Relaxed structures: CdS

The amount of Sb in CdS was varied, by putting it in place of one Cd atom in cells of 36, 16 and 8 atoms. In each cell the atoms and the lattice relaxed.

Sb substituting for Cd in CdS (P63mc), 5.56% Sb, spin-polarized, relaxed in PBEsol (VASP):
{"group": "R3m", "cell": {"a": 12.463, "c": 20.245}, "sites": [["Cd", "3a", 0, 0, 0.2791], ["Cd", "3a", 0, 0, 0.613], ["Cd", "9b", 0.1079, 0.5539, 0.4421], ["Cd", "9b", 0.1092, 0.2184, 0.1115], ["Cd", "9b", 0.1106, 0.2212, 0.446], ["Cd", "18c", 0.0063, 0.3352, 0.2802], ["S", "3a", 0, 0, 0.0687], ["S", "3a", 0, 0, 0.4045], ["S", "3a", 0, 0, 0.7388], ["S", "9b", 0.0915, 0.5458, 0.5677], ["S", "9b", 0.1105, 0.2211, 0.2369], ["S", "9b", 0.111, 0.222, 0.5715], ["S", "18c", 0.0021, 0.3345, 0.0712], ["Sb", "3a", 0, 0, 0.9222]]}

Sb substituting for Cd in CdS (P63mc), 12.5% Sb, relaxed in PBEsol (VASP):
16
Lattice="-4.0889 -0.1974 -6.8736 4.0889 -0.1974 -6.8736 4.0889 -7.1038 -0.2092" pbc="T T T"
S 2.044 -1.85 -11.557
S 4.298 -5.163 -11.227
Cd 2.044 -6.152 -10.53
Cd -0.016 -2.752 -10.427
S 2.044 -6.034 -7.979
S 0.117 -2.45 -7.906
S 3.971 -2.45 -7.906
S 6.133 -5.819 -7.614
Cd -2.044 -1.381 -7.199
Cd 0.132 -4.778 -6.9
Cd 3.956 -4.778 -6.9
Cd 2.044 -1.183 -6.819
S 3.88 -4.966 -4.354
S 2.044 -1.255 -4.304
Cd 0.016 -2.555 -3.553
Sb 2.044 -6.617 -3.24

Sb substituting for Cd in CdS (P63mc), 25% Sb, relaxed in PBEsol (VASP):
8
Lattice="4.1134 0.1186 0.323 -1.954 3.3842 -0.0008 1.1509 0.6612 14.2019" pbc="T T T"
S -0.024 2.214 2.431
Sb 2.349 1.328 4.102
S 3.427 1.95 6.503
Cd 1.292 2.974 7.382
S 0.93 2.766 9.846
Cd 2.949 1.676 10.882
S 2.775 1.572 13.376
Cd 0.583 2.563 14.186
